Computed properties of Sc3In3Y2N8 (Pm)

This crystal was derived from Sc3AlN4 (P21/m; itself made from ScN by substitution) by replacing Al by Y, then replacing 50% of the Sc by In in an ordered pattern.

Structure relaxed by r2SCAN in the program VASP. Also run on that structure: the hybrid HSEsol (VASP). Relaxed separately: PBEsol (VASP).

Computing times, on virtual CPUs of a shared server
Method | k-points | One run
r2SCAN (VASP) | 5×8×3 | not given
r2SCAN (GPAW) | 5×8×3 | 45 min on 8 CPUs
PBEsol (VASP) | 5×8×3 | not given
mBJ (VASP) | 5×8×3 | not given
HSEsol (VASP) | 3×5×2 | not given
One run is the wall time to compute the 16-atom cell from scratch, at fixed geometry with those k-points, plus any analysis of its bands, orbitals and charges, which differs between methods.

Monoclinic, Pm (No. 6), with a = 5.730 Å, b = 3.305 Å, c = 10.922 Å, β = 99.5°
N 1b (0.247, 1/2, 0.5072), 1a (0.987, 0, 0.2454), 1b (0.753, 1/2, 0.9983), 1a (0.498, 0, 0.7534), 1a (0.760, 0, 0.5022), 1b (0.503, 1/2, 0.2399), 1a (0.248, 0, 0.9987), 1b (0.000, 1/2, 0.7529)
Y 1b (0.628, 1/2, 0.6298), 1a (0.368, 0, 0.3695)
In 1b (0.122, 1/2, 0.1214), 1b (0.874, 1/2, 0.3773), 1b (0.375, 1/2, 0.8739)
Sc 1a (0.884, 0, 0.8803), 1a (0.125, 0, 0.6287), 1a (0.627, 0, 0.1211)

Method | Band gap (eV) | Formation energy (eV/atom) | Volume per atom (Å³) | Harmonic-mean electron mass (m_e)
r2SCAN | 1.29 | −1.269 | 12.75 | 0.309
HSEsol | 1.84 | n/a | n/a | n/a
PBEsol | 0.83 | −1.147 | 12.52 | 0.262

In r2SCAN the gap is indirect; the valence edge is mainly N p; the conduction edge is mainly Sc d and Y d. mBJ in the program VASP disagrees on the harmonic-mean electron mass, giving 0.439 m_e.

At 0 K, the machine-learned potential PET-OMat-S finds no imaginary vibration in a supercell of 32 atoms. Its r2SCAN energy of mixing from Sc3YN4 and In3YN4 in the P21/m structure is +34 meV/atom.